Crystal record: LiCo2Sn6 (P4/mbm)

The starting structure is that of LiPd2Sn6 (P4/mbm), with Pd replaced by Co.

Method
VASP relaxed the atoms and the lattice in PBE, with PBE PAW potentials (Li_sv, Co, Sn_d), a 520 eV cutoff, Gaussian smearing of 0.1 eV and 4×4×3 k-points along the computed cell's own vectors. The spins are collinear and spin–orbit coupling is left out, so no moment has an orbital part. An atom's moment is the part within a sphere round it, so the atoms' moments needn't add up to the cell's.

Computing times, on virtual CPUs of a shared server
Method | k-points | Work | Runs | Total CPU time
PBE (VASP) | 4×4×3 | 1 cell of 18 atoms, relaxed | 5 | 92 min
A total includes any relaxation, mostly from another method's geometry, and further runs for band edges, spin states, other properties or references, whose cells and meshes can differ.

The PBE formation energy is against the pure elements, each relaxed by the same method, and has no fitted corrections. In a test on known compounds, such values lay typically 0.05 eV per atom from measured enthalpies, and over 0.18 in one case of ten. It doesn't show whether the crystal is stable against other compounds.

Results
Net spin moment of the 18-atom cell: PBE gives 0.00 μB
Formation energy: PBE gives −0.106 eV/atom
Volume: PBE gives 19.76 Å³ per atom

In PBE the state given has no atom with a moment of 0.1 μB or more, and no gap or one of under 0.1 eV. Its spins started with sizes of 2.5 μB on Co. The crystal was first relaxed from a start with parallel spins, and two other patterns of signs were then tried at that geometry. Both ended with much the same moments as the first. An order that wasn't tried may lie lower. The relaxation kept the symmetry of the atoms and their starting spins. Any distortions of under 0.02 Å were then averaged out.

Structure
The crystal is tetragonal (P4/mbm). Its 18-atom cell in extended XYZ format, in Å:
18
Lattice="6.4438 0 0 0 6.4438 0 0 0 8.5657" pbc="T T T"
Li 0 0 4.283
Li 3.222 3.222 4.283
Co 3.222 3.222 1.435
Co 3.222 3.222 7.13
Co 0 0 1.435
Co 0 0 7.13
Sn 5.376 2.154 0
Sn 4.291 1.069 2.717
Sn 2.153 5.375 2.717
Sn 1.069 2.153 5.849
Sn 1.069 2.153 2.717
Sn 2.153 5.375 5.849
Sn 4.29 5.376 0
Sn 1.068 4.29 0
Sn 2.154 1.068 0
Sn 4.291 1.069 5.849
Sn 5.375 4.291 2.717
Sn 5.375 4.291 5.849

Spin moments in μB, in the same order of atoms:
PBE: 0.00 0.00 0.00 0.00 0.00 0.00 0.00 0.00 0.00 0.00 0.00 0.00 0.00 0.00 0.00 0.00 0.00 0.00